Computed properties of W2Re2S7Se (Pm)

This crystal was built from W2Mo2S7Se (Pm; itself made from MoS2 by substitution) by replacing Mo by Re.

PBE+D3(BJ): plane-wave DFT (VASP), gave the structure

Computing times, on virtual CPUs of a shared server
Method | k-points | One run
PBE+D3(BJ) (VASP) | 6×10×3 | 5.2 min on 2 CPUs
One run is the wall time to compute the 12-atom cell from scratch, at fixed geometry with those k-points, plus any analysis of its bands, orbitals and charges, which differs between methods.

The density of states is a broadened average over interpolated bands, and can be 20% or more from the value at the Fermi level itself. The formation energy's elemental references include the S8 molecule.

The crystal is monoclinic (Pm). Its primitive cell in POSCAR format:
W2Re2S7Se
1.0
5.4967 0 -0.0002
0 3.1436 0
-1.8258 0 12.1746
S Se Re W
7 1 2 2
Direct
0.7145 0 0.1383
0.6257 0 0.8701
0.2057 0 0.6222
0.1234 0 0.374
0.7062 0.5 0.6318
0.6174 0.5 0.3646
0.2124 0.5 0.1261
0.1278 0.5 0.8646
0.9832 0 0.0042
0.977 0.5 0.4977
0.5141 0 0.4981
0.5246 0.5 0.0043

Formation energy (eV/atom): PBE+D3(BJ) gives −0.627
Volume per atom (Å³): PBE+D3(BJ) gives 17.53
Density of states within 0.4 eV of E_F (states/eV per atom): PBE+D3(BJ) gives 0.39

It has no band gap in PBE+D3(BJ), and the states at the Fermi level are mainly Re d and W d.